Y2InGa2As5 (I4mm)

Y2InGa2As5 was modelled from Sc2InGa2N5 (I4mm; itself made from ScN by substitution) by replacing Sc by Y, then replacing N by As.

How was it computed?
We optimised the atoms and lattice with plane-wave r2SCAN in VASP, keeping the symmetry. For comparison we relaxed it with PBEsol (VASP), the machine-learned potential MACE-MPA-0 and OFR2 (VASP).

Computing times, on virtual CPUs of a shared Intel Xeon server
Method | k-points | One run
r2SCAN (VASP) | 8×8×8 | 2.9 min on 6 CPUs
PBEsol (VASP) | 8×8×8 | 2.9 min on 4 CPUs
OFR2 (VASP) | 8×8×8 | 2.4 min on 8 CPUs
HSE06 (VASP) | 4×4×4 | 24 min on 16 CPUs
MACE-MPA-0 | n/a | under 1 s on 1 CPU
One run is the wall time to compute the 10-atom cell from scratch, at fixed geometry with those k-points, plus any analysis of its bands, orbitals and charges, which differs between methods.

A machine-learned potential finds that this structure, once disturbed, distorts and gains at least 45 meV per atom. OFR2 is an orbital-free form of r2SCAN, made for metals, which takes the density's Laplacian in place of the kinetic energy density. The density of states is a broadened average over interpolated bands, and can be 20% or more from the value at the Fermi level itself.

Where are the atoms?
The crystal is tetragonal, I4mm (No. 107), with a = 4.015 Å, c = 27.768 Å. Its sites are As 2a (0, 0, 0.0955), 2a (0, 0, 0.6905), 2a (0, 0, 0.2997), 2a (0, 0, 0.9042), 2a (0, 0, 0.5086); Y 2a (0, 0, 0.7981), 2a (0, 0, 0.4056); Ga 2a (0, 0, 0.0022), 2a (0, 0, 0.5987); In 2a (0, 0, 0.1969).

What is known of its stability?
At 0 K, MACE-MPA-0 finds it unstable, with imaginary vibration at the zone centre (down to 97i cm⁻¹).

What does the calculation predict?
Property | r2SCAN | PBEsol | MACE-MPA-0 | OFR2
Formation energy (eV/atom) | −0.685 | −0.567 | −0.561 | −0.637
Volume per atom (Å³) | 22.38 | 21.82 | 22.65 | 21.88
Density of states at E_F (states/eV per atom) | 0.32 | 0.33 | n/a | 0.33

It has no band gap in r2SCAN, and the states at the Fermi level are mainly As p.